Relaxed structures: Sc2YAlO6

In Sc2YAlO6, every Y atom was replaced by In, Lu or Bi. Each began in the structure of Sc2YAlO6, and the atoms and the lattice relaxed within its symmetry.

Sc2YAlO6 (P-6m2), unstable to distortion according to a learned potential, relaxed in SCAN (VASP):
{"group": "P-6m2", "cell": {"a": 3.463, "c": 11.798}, "sites": [["Al", "1a", 0, 0, 0], ["O", "1e", "2/3", "1/3", 0], ["O", "1f", "2/3", "1/3", 0.5], ["O", "2g", 0, 0, 0.1512], ["O", "2h", "1/3", "2/3", 0.3074], ["Sc", "2i", "2/3", "1/3", 0.226], ["Y", "1d", "1/3", "2/3", 0.5]]}

Sc2InAlO6 (P-6m2), unstable to distortion according to a learned potential, relaxed in r2SCAN (VASP):
{"group": "P-6m2", "cell": {"a": 3.393, "c": 11.796}, "sites": [["Al", "1a", 0, 0, 0], ["In", "1d", "1/3", "2/3", 0.5], ["O", "1e", "2/3", "1/3", 0], ["O", "1f", "2/3", "1/3", 0.5], ["O", "2g", 0, 0, 0.1533], ["O", "2h", "1/3", "2/3", 0.3146], ["Sc", "2i", "2/3", "1/3", 0.2318]]}

Sc2InAlO6 (P-6m2), unstable to distortion according to a learned potential, relaxed in SCAN (VASP):
{"group": "P-6m2", "cell": {"a": 3.385, "c": 11.772}, "sites": [["Al", "1a", 0, 0, 0], ["In", "1d", "1/3", "2/3", 0.5], ["O", "1e", "2/3", "1/3", 0], ["O", "1f", "2/3", "1/3", 0.5], ["O", "2g", 0, 0, 0.1532], ["O", "2h", "1/3", "2/3", 0.3147], ["Sc", "2i", "2/3", "1/3", 0.2318]]}

Sc2LuAlO6 (P-6m2), unstable to distortion according to a learned potential, relaxed in r2SCAN (VASP):
{"group": "P-6m2", "cell": {"a": 3.436, "c": 11.783}, "sites": [["Al", "1a", 0, 0, 0], ["Lu", "1d", "1/3", "2/3", 0.5], ["O", "1e", "2/3", "1/3", 0], ["O", "1f", "2/3", "1/3", 0.5], ["O", "2g", 0, 0, 0.1524], ["O", "2h", "1/3", "2/3", 0.3111], ["Sc", "2i", "2/3", "1/3", 0.2286]]}

Sc2LuAlO6 (P-6m2), unstable to distortion according to a learned potential, relaxed in SCAN (VASP):
{"group": "P-6m2", "cell": {"a": 3.421, "c": 11.776}, "sites": [["Al", "1a", 0, 0, 0], ["Lu", "1d", "1/3", "2/3", 0.5], ["O", "1e", "2/3", "1/3", 0], ["O", "1f", "2/3", "1/3", 0.5], ["O", "2g", 0, 0, 0.1522], ["O", "2h", "1/3", "2/3", 0.3114], ["Sc", "2i", "2/3", "1/3", 0.2287]]}

Sc2BiAlO6 (P-6m2), unstable to distortion according to a learned potential, relaxed in r2SCAN (VASP):
{"group": "P-6m2", "cell": {"a": 3.555, "c": 11.826}, "sites": [["Al", "1a", 0, 0, 0], ["Bi", "1d", "1/3", "2/3", 0.5], ["O", "1e", "2/3", "1/3", 0], ["O", "1f", "2/3", "1/3", 0.5], ["O", "2g", 0, 0, 0.149], ["O", "2h", "1/3", "2/3", 0.2982], ["Sc", "2i", "2/3", "1/3", 0.2187]]}

Sc2BiAlO6 (P-6m2), unstable to distortion according to a learned potential, relaxed in SCAN (VASP):
{"group": "P-6m2", "cell": {"a": 3.559, "c": 11.774}, "sites": [["Al", "1a", 0, 0, 0], ["Bi", "1d", "1/3", "2/3", 0.5], ["O", "1e", "2/3", "1/3", 0], ["O", "1f", "2/3", "1/3", 0.5], ["O", "2g", 0, 0, 0.1492], ["O", "2h", "1/3", "2/3", 0.2977], ["Sc", "2i", "2/3", "1/3", 0.2184]]}

Sc2InAlO6 (P-6m2), held on the lattice of Sc2YAlO6, relaxed in r2SCAN (VASP):
{"group": "P-6m2", "cell": {"a": 3.471, "c": 11.815}, "sites": [["Al", "1a", 0, 0, 0], ["In", "1d", "1/3", "2/3", 0.5], ["O", "1e", "2/3", "1/3", 0], ["O", "1f", "2/3", "1/3", 0.5], ["O", "2g", 0, 0, 0.1532], ["O", "2h", "1/3", "2/3", 0.3132], ["Sc", "2i", "2/3", "1/3", 0.2308]]}

Sc2InAlO6 (P-6m2), held on the lattice of Sc2YAlO6, relaxed in PBEsol (VASP):
{"group": "P-6m2", "cell": {"a": 3.46, "c": 11.744}, "sites": [["Al", "1a", 0, 0, 0], ["In", "1d", "1/3", "2/3", 0.5], ["O", "1e", "2/3", "1/3", 0], ["O", "1f", "2/3", "1/3", 0.5], ["O", "2g", 0, 0, 0.1546], ["O", "2h", "1/3", "2/3", 0.3128], ["Sc", "2i", "2/3", "1/3", 0.2314]]}

Sc2InAlO6 (P-6m2), held on the lattice of Sc2YAlO6, relaxed in SCAN (VASP):
{"group": "P-6m2", "cell": {"a": 3.462, "c": 11.797}, "sites": [["Al", "1a", 0, 0, 0], ["In", "1d", "1/3", "2/3", 0.5], ["O", "1e", "2/3", "1/3", 0], ["O", "1f", "2/3", "1/3", 0.5], ["O", "2g", 0, 0, 0.153], ["O", "2h", "1/3", "2/3", 0.313], ["Sc", "2i", "2/3", "1/3", 0.2303]]}
